Relaxed structures: Cu2CdSiSe4

A uniaxial stress strained Cu2CdSiSe4 along [010]. Positive strain is tensile. The atoms and the rest of the lattice relaxed, so that the only stress is the imposed one.

Cu2CdSiSe4 (Pmn21), +1% uniaxial strain along [010], relaxed in HSE06:
{"group": "Pmn2_1", "cell": {"a": 8.011, "b": 6.934, "c": 6.585}, "sites": [["Cd", "2a", 0, 0.3504, 0.9923], ["Cu", "4b", 0.2468, 0.1762, 0.4997], ["Se", "2a", 0, 0.3608, 0.3969], ["Se", "2a", 0, 0.7031, 0.8403], ["Se", "4b", 0.2274, 0.8418, 0.3687], ["Si", "2a", 0, 0.6788, 0.4925]]}

Cu2CdSiSe4 (Pmn21), +1% uniaxial strain along [010], relaxed in PBEsol:
{"group": "Pmn2_1", "cell": {"a": 7.926, "b": 6.822, "c": 6.507}, "sites": [["Cd", "2a", 0, 0.3501, 0.9936], ["Cu", "4b", 0.2471, 0.1746, 0.4996], ["Se", "2a", 0, 0.3511, 0.399], ["Se", "2a", 0, 0.7076, 0.8462], ["Se", "4b", 0.23, 0.846, 0.3643], ["Si", "2a", 0, 0.6779, 0.4921]]}

Cu2CdSiSe4 (Pmn21), +1% uniaxial strain along [010], relaxed in r2SCAN:
{"group": "Pmn2_1", "cell": {"a": 7.984, "b": 6.877, "c": 6.557}, "sites": [["Cd", "2a", 0, 0.3494, 0.9936], ["Cu", "4b", 0.2471, 0.175, 0.4996], ["Se", "2a", 0, 0.3557, 0.3994], ["Se", "2a", 0, 0.7061, 0.843], ["Se", "4b", 0.2281, 0.8442, 0.3655], ["Si", "2a", 0, 0.6789, 0.4925]]}

Cu2CdSiSe4 (Pmn21), +2% uniaxial strain along [010], relaxed in HSE06:
{"group": "Pmn2_1", "cell": {"a": 7.979, "b": 7.002, "c": 6.574}, "sites": [["Cd", "2a", 0, 0.351, 0.9912], ["Cu", "4b", 0.2462, 0.1759, 0.4994], ["Se", "2a", 0, 0.364, 0.3968], ["Se", "2a", 0, 0.7015, 0.841], ["Se", "4b", 0.2278, 0.843, 0.3693], ["Si", "2a", 0, 0.6796, 0.4924]]}

Cu2CdSiSe4 (Pmn21), +2% uniaxial strain along [010], relaxed in PBEsol:
{"group": "Pmn2_1", "cell": {"a": 7.893, "b": 6.889, "c": 6.494}, "sites": [["Cd", "2a", 0, 0.3506, 0.9924], ["Cu", "4b", 0.2464, 0.1742, 0.4993], ["Se", "2a", 0, 0.3542, 0.3989], ["Se", "2a", 0, 0.7059, 0.847], ["Se", "4b", 0.2303, 0.8475, 0.3649], ["Si", "2a", 0, 0.6787, 0.4919]]}

Cu2CdSiSe4 (Pmn21), +2% uniaxial strain along [010], relaxed in r2SCAN:
{"group": "Pmn2_1", "cell": {"a": 7.95, "b": 6.945, "c": 6.546}, "sites": [["Cd", "2a", 0, 0.3501, 0.9924], ["Cu", "4b", 0.2464, 0.1746, 0.4995], ["Se", "2a", 0, 0.3589, 0.3991], ["Se", "2a", 0, 0.7046, 0.8437], ["Se", "4b", 0.2286, 0.8455, 0.3662], ["Si", "2a", 0, 0.6797, 0.4923]]}

Cu2CdSiSe4 (Pmn21), +3% uniaxial strain along [010], relaxed in HSE06:
{"group": "Pmn2_1", "cell": {"a": 7.949, "b": 7.071, "c": 6.561}, "sites": [["Cd", "2a", 0, 0.3519, 0.9901], ["Cu", "4b", 0.2457, 0.1755, 0.4992], ["Se", "2a", 0, 0.3671, 0.3965], ["Se", "2a", 0, 0.7002, 0.8416], ["Se", "4b", 0.2282, 0.8439, 0.37], ["Si", "2a", 0, 0.6802, 0.4921]]}

Cu2CdSiSe4 (Pmn21), +3% uniaxial strain along [010], relaxed in PBEsol:
{"group": "Pmn2_1", "cell": {"a": 7.858, "b": 6.957, "c": 6.483}, "sites": [["Cd", "2a", 0, 0.351, 0.9915], ["Cu", "4b", 0.2458, 0.1737, 0.499], ["Se", "2a", 0, 0.3572, 0.3988], ["Se", "2a", 0, 0.7041, 0.8477], ["Se", "4b", 0.2308, 0.8488, 0.3655], ["Si", "2a", 0, 0.6794, 0.4917]]}

Cu2CdSiSe4 (Pmn21), +3% uniaxial strain along [010], relaxed in r2SCAN:
{"group": "Pmn2_1", "cell": {"a": 7.917, "b": 7.013, "c": 6.533}, "sites": [["Cd", "2a", 0, 0.3509, 0.9912], ["Cu", "4b", 0.2458, 0.1742, 0.4993], ["Se", "2a", 0, 0.3621, 0.3989], ["Se", "2a", 0, 0.7033, 0.8444], ["Se", "4b", 0.229, 0.8468, 0.3668], ["Si", "2a", 0, 0.6805, 0.4921]]}

Cu2CdSiSe4 (Pmn21), +3% uniaxial strain along [010], other dimensions held, relaxed in HSE06:
{"group": "Pmn2_1", "cell": {"a": 8.044, "b": 7.071, "c": 6.597}, "sites": [["Cd", "2a", 0, 0.3511, 0.9907], ["Cu", "4b", 0.2467, 0.1761, 0.4988], ["Se", "2a", 0, 0.3653, 0.397], ["Se", "2a", 0, 0.7004, 0.841], ["Se", "4b", 0.2272, 0.8419, 0.3701], ["Si", "2a", 0, 0.6793, 0.4923]]}

Cu2CdSiSe4 (Pmn21), +3% uniaxial strain along [010], other dimensions held, relaxed in PBEsol:
{"group": "Pmn2_1", "cell": {"a": 7.961, "b": 6.957, "c": 6.518}, "sites": [["Cd", "2a", 0, 0.3499, 0.9919], ["Cu", "4b", 0.2466, 0.1741, 0.4984], ["Se", "2a", 0, 0.3552, 0.3995], ["Se", "2a", 0, 0.7048, 0.8477], ["Se", "4b", 0.2297, 0.8471, 0.3654], ["Si", "2a", 0, 0.6788, 0.492]]}

Cu2CdSiSe4 (Pmn21), +3% uniaxial strain along [010], other dimensions held, relaxed in r2SCAN:
{"group": "Pmn2_1", "cell": {"a": 8.018, "b": 7.013, "c": 6.568}, "sites": [["Cd", "2a", 0, 0.3497, 0.9915], ["Cu", "4b", 0.2466, 0.1748, 0.4987], ["Se", "2a", 0, 0.3602, 0.3995], ["Se", "2a", 0, 0.7037, 0.8441], ["Se", "4b", 0.2279, 0.8451, 0.3669], ["Si", "2a", 0, 0.6798, 0.4924]]}
